Relaxed structures: Cr2CN

The C and N atoms of Cr2CN were arranged in different patterns on the sites that they share. All patterns used one cell of 16 atoms with 8 of these sites, and the atoms and the lattice relaxed.

Cr2CN (P-6m2), relaxed in r2SCAN (VASP):
{"group": "P-6m2", "cell": {"a": 2.702, "c": 5.17}, "sites": [["C", "1f", "2/3", "1/3", 0.5], ["Cr", "2g", 0, 0, 0.249], ["N", "1c", "1/3", "2/3", 0]]}

Cr2CN (P-6m2), relaxed in PBEsol (VASP):
{"group": "P-6m2", "cell": {"a": 2.67, "c": 5.158}, "sites": [["C", "1f", "2/3", "1/3", 0.5], ["Cr", "2g", 0, 0, 0.2489], ["N", "1c", "1/3", "2/3", 0]]}

Cr2CN (P-6m2), relaxed in OFR2 (VASP):
{"group": "P-6m2", "cell": {"a": 2.692, "c": 5.174}, "sites": [["C", "1e", "2/3", "1/3", 0], ["Cr", "2h", "1/3", "2/3", 0.2514], ["N", "1b", 0, 0, 0.5]]}

Cr2CN (Pmma), relaxed in r2SCAN (VASP):
{"group": "Pmma", "cell": {"a": 5.158, "b": 2.702, "c": 4.694}, "sites": [["C", "2e", 0.25, 0, 0.3337], ["Cr", "2a", 0, 0, 0], ["Cr", "2d", 0, 0.5, 0.5], ["N", "2f", 0.25, 0.5, 0.8332]]}

Cr2CN (Pmma), relaxed in PBEsol (VASP):
{"group": "Pmma", "cell": {"a": 5.146, "b": 2.669, "c": 4.639}, "sites": [["C", "2e", 0.25, 0, 0.3336], ["Cr", "2a", 0, 0, 0], ["Cr", "2d", 0, 0.5, 0.5], ["N", "2f", 0.25, 0.5, 0.8329]]}

Cr2CN (Pmma), relaxed in OFR2 (VASP):
{"group": "Pmma", "cell": {"a": 5.162, "b": 2.692, "c": 4.676}, "sites": [["C", "2e", 0.25, 0, 0.3337], ["Cr", "2a", 0, 0, 0], ["Cr", "2d", 0, 0.5, 0.5], ["N", "2f", 0.25, 0.5, 0.8331]]}

Cr2CN (Ama2), relaxed in PBEsol (VASP):
{"group": "Ama2", "cell": {"a": 5.145, "b": 9.256, "c": 5.354}, "sites": [["C", "4b", 0.25, 0.0833, 0.0002], ["C", "4b", 0.25, 0.3334, 0.7497], ["Cr", "4a", 0, 0, 0.2514], ["Cr", "4a", 0, 0, 0.7506], ["Cr", "8c", 0.0006, 0.2499, 0.4995], ["N", "4b", 0.25, 0.0833, 0.4996], ["N", "4b", 0.25, 0.3332, 0.2496]]}

Cr2CN (Ama2), relaxed in OFR2 (VASP):
{"group": "Ama2", "cell": {"a": 5.16, "b": 9.334, "c": 5.398}, "sites": [["C", "4b", 0.25, 0.0833, 0.0004], ["C", "4b", 0.25, 0.3334, 0.7498], ["Cr", "4a", 0, 0, 0.2512], ["Cr", "4a", 0, 0, 0.751], ["Cr", "8c", 0.0007, 0.25, 0.4992], ["N", "4b", 0.25, 0.0832, 0.4999], ["N", "4b", 0.25, 0.3333, 0.2494]]}

Cr2CN (Pmmn), relaxed in r2SCAN (VASP):
{"group": "Pmmn", "origin": 2, "cell": {"a": 2.704, "b": 5.151, "c": 4.702}, "sites": [["C", "2b", 0.25, 0.75, 0.0835], ["Cr", "4e", 0.25, 0.5007, 0.7517], ["N", "2a", 0.25, 0.25, 0.4174]]}

Cr2CN (Pmmn), relaxed in PBEsol (VASP):
{"group": "Pmmn", "origin": 2, "cell": {"a": 2.671, "b": 5.143, "c": 4.642}, "sites": [["C", "2b", 0.25, 0.75, 0.083], ["Cr", "4e", 0.25, 0.5007, 0.7495], ["N", "2a", 0.25, 0.25, 0.417]]}

Cr2CN (Pmmn), relaxed in OFR2 (VASP):
{"group": "Pmmn", "origin": 2, "cell": {"a": 2.693, "b": 5.158, "c": 4.681}, "sites": [["C", "2b", 0.25, 0.75, 0.0832], ["Cr", "4e", 0.25, 0.5008, 0.7498], ["N", "2a", 0.25, 0.25, 0.4172]]}
